Tetragonal Mg4Sc6HfZr from first principles

Mg4Sc6HfZr was built from Mg2Sc3Hf (P4/mmm) by replacing 50% of the Hf by Zr in an ordered pattern.

Our DFT code relaxed the cell in r2SCAN, with our DFT code's soft PAW datasets, plane waves to 500 eV, Gaussian smearing of 0.1 eV. A copy was also relaxed with the hybrid HSE06 (our DFT code), PBEsol (our DFT code) and the machine-learned potential PET-MAD-S 1.6.

Computing times, on virtual CPUs of a shared AMD EPYC server
Method | k-points | One run
r2SCAN (our DFT code) | 6×6×6 | 1.9 min on 1 CPU
r2SCAN (VASP) | 6×6×6 | not given
PBEsol (our DFT code) | 6×6×6 | 58 s on 1 CPU
r2SCAN+SOC (our DFT code) | 6×6×6 | 71 s on 4 CPUs
HSE06 (our DFT code) | 6×6×6 | 74 s on 12 CPUs
PET-MAD-S 1.6 | n/a | under 1 s on 1 CPU
One run is the wall time to compute the 12-atom cell from scratch, at fixed geometry with those k-points, plus any analysis of its bands, orbitals and charges, which differs between methods.

HSE06 tends to make a metal's bands too wide and its moments too large, so a GGA is often nearer to measurement. The density of states is a broadened average over interpolated bands, and can be 20% or more from the value at the Fermi level itself.

Property | r2SCAN | HSE06 | PBEsol | PET-MAD-S 1.6
Formation energy (eV/atom) | −0.042 | −0.041 | −0.033 | −0.010
Volume per atom (Å³) | 23.55 | 23.66 | 22.77 | 23.72
Bulk modulus (GPa) | 57 | 58 | 57 | 52
Density of states within 0.4 eV of E_F (states/eV per atom) | 1.00 | 0.72 | 1.12 | n/a
Shear modulus (GPa) | 36 | 38 | 34 | 25
Debye temperature from elasticity (K) | 357 | 369 | 345 | 297

It has no band gap in r2SCAN, and the states at the Fermi level are mainly Sc d. It has none in HSE06 either.

At 0 K, PBEsol finds no imaginary vibration at the zone centre.

The crystal is tetragonal (I4/mmm). Its primitive cell in POSCAR format:
Mg4Sc6HfZr
1.0
-3.2611 3.2611 0
-3.2611 -3.2611 0
3.2611 0 13.2842
Mg Sc Zr Hf
4 6 1 1
Direct
0.0827 0.5827 0.1655
0.5826 0.0826 0.1653
0.4173 0.9173 0.8345
0.9174 0.4174 0.8347
0 0 0
0.5 0.5 0
0.1685 0.1685 0.337
0.6685 0.6685 0.337
0.3315 0.3315 0.663
0.8315 0.8315 0.663
0.25 0.75 0.5
0.75 0.25 0.5